Relaxed structures: AsSBr

In AsSBr, every Br atom was replaced by Cl or I. Each began in the structure of AsSBr, and the atoms and the lattice relaxed within its symmetry.

AsSCl (P-1), held on the lattice of AsSBr, relaxed in rVV10:
{"group": "P-1", "cell": {"a": 3.773, "b": 6.591, "c": 6.64, "alpha": 100.81, "beta": 106.43, "gamma": 90.38}, "sites": [["As", "2i", 0.295, 0.2805, 0.5139], ["Cl", "2i", 0.1697, 0.8459, 0.2303], ["S", "2i", 0.3935, 0.6201, 0.7227]]}
